Crystal record: KTaSe2 (P-6m2)

KTaSe2 was modelled from NaTaSe2 (P-6m2) by replacing Na by K.

Method
We optimised the atoms and lattice with plane-wave r2SCAN in VASP, keeping the symmetry. We then ran G0W0@HSE06 (VASP) on the result.

Computing times, on virtual CPUs of a shared Intel Xeon server
Method | k-points | One run
r2SCAN (VASP) | 10×10×4 | not given
SCAN (GPAW) | 10×10×4 | 1.8 min on 2 CPUs
TASK (GPAW) | 10×10×4 | 97 s on 2 CPUs
PBE0-1/3 (VASP) | 6×6×2 | not given
HSE06 (VASP) | 6×6×2 | not given
G0W0@HSE06 (VASP) | 5×5×2 | not given
RPA@r2SCAN (VASP) | n/a | not given
One run is the wall time to compute the 4-atom cell from scratch, at fixed geometry with those k-points, plus any analysis of its bands, orbitals and charges, which differs between methods. The RPA's time for a cell covers about twenty starts of its program, on the primitive cell and several k-meshes, which count as one run.

The G0W0@HSE06 gap is rough, as its basis and k-mesh aren't fully converged. For the thermal conductivity, force constants were fitted to randomly displaced supercells, with k-meshes of their own, for the phonons' Boltzmann equation with three-phonon, four-phonon and isotope scattering. The crystal is perfect, ordered and at its 0 K volume, and conduction and scattering by electrons are left out. With r2SCAN or PBEsol, half of about 90 measured crystals came within a fifth and nine in ten within a factor of 2, not counting the softest and most anharmonic, for which no value is given. Where no program gave Born charges under r2SCAN, PBEsol's were used, which in eleven tests changed a value by up to 4%. A learned potential lacks long-range dipole forces, and is typically 10 to 25% from DFT.

Structure
{"space_group": "P-6m2 (No. 187)", "abc_angstrom": [3.599, 3.599, 8.075], "angles": [90, 90, 120], "sites": [["K", "1a", 0, 0, 0], ["Se", "2i", 0.6667, 0.3333, 0.2998], ["Ta", "1d", 0.3333, 0.6667, 0.5]]}

Properties
Property | Method and value
Band gap (eV) | r2SCAN gives 0.74, G0W0@HSE06 gives 1.09
Formation energy (eV/atom) | r2SCAN gives −1.064
Volume per atom (Å³) | r2SCAN gives 22.65
Mean lattice thermal conductivity at 300 K (W/(m K)) | r2SCAN gives 6.60

In r2SCAN the gap is indirect; the valence edge is mainly Ta d. PBE0-1/3 typically makes a semiconductor's gap 1.1 eV too wide. The hybrid PBE0-1/3 in the program VASP disagrees on the band gap, giving 2.01 eV. Local-orbital PBEsol in the program GPAW disagrees on the band gap, giving 0.45 eV. QSGW in the program VASP has no result, as its cycles of GW didn't settle.

Stability
At 0 K, r2SCAN finds no imaginary vibration at the zone centre. The RPA's numerical error is about 5 meV per atom in a crystal with a clear gap and 15 in one without, or at times three times that, so it doesn't resolve smaller differences. In RPA@r2SCAN (VASP), at the r2SCAN geometry, this crystal's formation energy from the elements is −1.072 eV/atom.